FeCoF2Cl2 (Cmmm)

The starting structure is that of FeF2 (P4_2/mnm), with half of the Fe replaced by Co and half of the F replaced by Cl in one ordered arrangement.

How was it computed?
The geometry is from PBE (GPAW, 650 eV cutoff) under symmetry constraints. Single-point runs followed with rSCAN (VASP). Values from the machine-learned potential MACE-MPA-0 and LDA (VASP) follow a separate relaxation.

Computing times, on virtual CPUs of a shared server
Method | k-points | One run
PBE (GPAW) | 7×7×10 | 2.7 min on 6 CPUs
LDA (VASP) | 7×7×10 | not given
rSCAN (VASP) | 7×7×10 | not given
MACE-MPA-0 | n/a | under 1 s on 1 CPU
One run is the wall time to compute the 6-atom cell from scratch, at fixed geometry with those k-points, plus any analysis of its bands, orbitals and charges, which differs between methods.

The density of states is a broadened average over interpolated bands, and can be 20% or more from the value at the Fermi level itself. PBE often misses the gap of magnetic compounds like this one. Bulk FeCoF2Cl2 was computed with one antiparallel order, which can lower its symmetry. At its relaxed geometry under PBE, the parallel order ends about 50 meV per magnetic atom higher, and no other order was tried.

What does the calculation predict?
Property | Method and value
Formation energy (eV/atom) | PBE gives −1.197, LDA gives −1.278
Spin moment per atom (μB) | PBE gives 0.23, rSCAN gives 0.18, LDA gives 0.24
Volume per atom (Å³) | PBE gives 15.78, MACE-MPA-0 gives 17.45, LDA gives 13.84
Bulk modulus (GPa) | MACE-MPA-0 gives 65
Density of states at E_F (states/eV per atom) | PBE gives 0.59, LDA gives 1.60
Highest phonon at Γ (cm⁻¹) | MACE-MPA-0 gives 375

It has no band gap in PBE, and the states at the Fermi level are mainly Co d and Fe d.

What is known of its stability?
At 0 K, local-orbital PBEsol in the program SIESTA finds no imaginary vibration at the zone centre.

Where are the atoms?
{"space_group": "Cmmm (No. 65)", "abc_angstrom": [6.713, 8.198, 3.44], "angles": [90, 90, 90], "sites": [["F", "4g", 0.3045, 0, 0], ["Cl", "4j", 0, 0.2092, 0.5], ["Fe", "2a", 0, 0, 0], ["Co", "2c", 0, 0.5, 0.5]]}